Relaxed structures: SnSi4C

Biaxial strain was applied to SnSi4C in the (001) plane. Positive strain is tensile. Indices refer to the conventional cell of the ordered crystal (Imm2). The atoms and the rest of the lattice relaxed, so that the only stress is the imposed one.

SnSi4C (Imm2), relaxed in LDA (CP2K):
{"group": "Imm2", "cell": {"a": 3.545, "b": 3.749, "c": 16.014}, "sites": [["C", "2a", 0, 0, 0.8459], ["Si", "2a", 0, 0, 0.1605], ["Si", "2a", 0, 0, 0.4892], ["Si", "2b", 0, 0.5, 0.0786], ["Si", "2b", 0, 0.5, 0.4049], ["Sn", "2b", 0, 0.5, 0.771]]}

SnSi4C (Imm2), -1.2% biaxial strain in the (001) plane, relaxed in r2SCAN (VASP):
{"group": "Imm2", "cell": {"a": 3.622, "b": 3.733, "c": 16.209}, "sites": [["C", "2a", 0, 0, 0.8465], ["Si", "2a", 0, 0, 0.1611], ["Si", "2a", 0, 0, 0.4901], ["Si", "2b", 0, 0.5, 0.0781], ["Si", "2b", 0, 0.5, 0.405], ["Sn", "2b", 0, 0.5, 0.7692]]}

SnSi4C (Imm2), -1.2% biaxial strain in the (001) plane, relaxed in PBEsol (VASP):
{"group": "Imm2", "cell": {"a": 3.527, "b": 3.757, "c": 16.344}, "sites": [["C", "2a", 0, 0, 0.8465], ["Si", "2a", 0, 0, 0.1596], ["Si", "2a", 0, 0, 0.4887], ["Si", "2b", 0, 0.5, 0.0785], ["Si", "2b", 0, 0.5, 0.4047], ["Sn", "2b", 0, 0.5, 0.7719]]}

SnSi4C (Imm2), -1.2% biaxial strain in the (001) plane, relaxed in LDA (CP2K):
{"group": "Imm2", "cell": {"a": 3.504, "b": 3.704, "c": 16.183}, "sites": [["C", "2a", 0, 0, 0.8459], ["Si", "2a", 0, 0, 0.1604], ["Si", "2a", 0, 0, 0.4894], ["Si", "2b", 0, 0.5, 0.0787], ["Si", "2b", 0, 0.5, 0.4047], ["Sn", "2b", 0, 0.5, 0.771]]}

SnSi4C (Imm2), -2.4% biaxial strain in the (001) plane, relaxed in r2SCAN (VASP):
{"group": "Imm2", "cell": {"a": 3.578, "b": 3.688, "c": 16.411}, "sites": [["C", "2a", 0, 0, 0.8466], ["Si", "2a", 0, 0, 0.1606], ["Si", "2a", 0, 0, 0.4902], ["Si", "2b", 0, 0.5, 0.0778], ["Si", "2b", 0, 0.5, 0.405], ["Sn", "2b", 0, 0.5, 0.7698]]}

SnSi4C (Imm2), -2.4% biaxial strain in the (001) plane, relaxed in PBEsol (VASP):
{"group": "Imm2", "cell": {"a": 3.484, "b": 3.711, "c": 16.512}, "sites": [["C", "2a", 0, 0, 0.8465], ["Si", "2a", 0, 0, 0.1596], ["Si", "2a", 0, 0, 0.4889], ["Si", "2b", 0, 0.5, 0.0786], ["Si", "2b", 0, 0.5, 0.4046], ["Sn", "2b", 0, 0.5, 0.7718]]}

SnSi4C (Imm2), -2.4% biaxial strain in the (001) plane, relaxed in LDA (CP2K):
{"group": "Imm2", "cell": {"a": 3.461, "b": 3.659, "c": 16.336}, "sites": [["C", "2a", 0, 0, 0.8459], ["Si", "2a", 0, 0, 0.1604], ["Si", "2a", 0, 0, 0.4895], ["Si", "2b", 0, 0.5, 0.0787], ["Si", "2b", 0, 0.5, 0.4046], ["Sn", "2b", 0, 0.5, 0.7709]]}

SnSi4C (Imm2), -3.6% biaxial strain in the (001) plane, relaxed in r2SCAN (VASP):
{"group": "Imm2", "cell": {"a": 3.534, "b": 3.642, "c": 16.577}, "sites": [["C", "2a", 0, 0, 0.8468], ["Si", "2a", 0, 0, 0.1604], ["Si", "2a", 0, 0, 0.4902], ["Si", "2b", 0, 0.5, 0.0778], ["Si", "2b", 0, 0.5, 0.4049], ["Sn", "2b", 0, 0.5, 0.7699]]}

SnSi4C (Imm2), -3.6% biaxial strain in the (001) plane, relaxed in PBEsol (VASP):
{"group": "Imm2", "cell": {"a": 3.442, "b": 3.666, "c": 16.708}, "sites": [["C", "2a", 0, 0, 0.8467], ["Si", "2a", 0, 0, 0.1592], ["Si", "2a", 0, 0, 0.489], ["Si", "2b", 0, 0.5, 0.0784], ["Si", "2b", 0, 0.5, 0.4047], ["Sn", "2b", 0, 0.5, 0.7721]]}

SnSi4C (Imm2), -3.6% biaxial strain in the (001) plane, relaxed in LDA (CP2K):
{"group": "Imm2", "cell": {"a": 3.419, "b": 3.614, "c": 16.478}, "sites": [["C", "2a", 0, 0, 0.8459], ["Si", "2a", 0, 0, 0.1605], ["Si", "2a", 0, 0, 0.4897], ["Si", "2b", 0, 0.5, 0.0787], ["Si", "2b", 0, 0.5, 0.4045], ["Sn", "2b", 0, 0.5, 0.7708]]}

SnSi4C (Imm2), -3.6% biaxial strain in the (001) plane, other dimensions held, relaxed in r2SCAN (VASP):
{"group": "Imm2", "cell": {"a": 3.534, "b": 3.642, "c": 16.043}, "sites": [["C", "2a", 0, 0, 0.8469], ["Si", "2a", 0, 0, 0.1607], ["Si", "2a", 0, 0, 0.4899], ["Si", "2b", 0, 0.5, 0.0779], ["Si", "2b", 0, 0.5, 0.4046], ["Sn", "2b", 0, 0.5, 0.7701]]}

SnSi4C (Imm2), -3.6% biaxial strain in the (001) plane, other dimensions held, relaxed in PBEsol (VASP):
{"group": "Imm2", "cell": {"a": 3.442, "b": 3.666, "c": 16.168}, "sites": [["C", "2a", 0, 0, 0.8465], ["Si", "2a", 0, 0, 0.1597], ["Si", "2a", 0, 0, 0.4887], ["Si", "2b", 0, 0.5, 0.0787], ["Si", "2b", 0, 0.5, 0.4043], ["Sn", "2b", 0, 0.5, 0.7721]]}

SnSi4C (Imm2), -3.6% biaxial strain in the (001) plane, other dimensions held, relaxed in LDA (CP2K):
{"group": "Imm2", "cell": {"a": 3.419, "b": 3.614, "c": 16.012}, "sites": [["C", "2a", 0, 0, 0.8459], ["Si", "2a", 0, 0, 0.1605], ["Si", "2a", 0, 0, 0.4893], ["Si", "2b", 0, 0.5, 0.0789], ["Si", "2b", 0, 0.5, 0.4043], ["Sn", "2b", 0, 0.5, 0.7711]]}
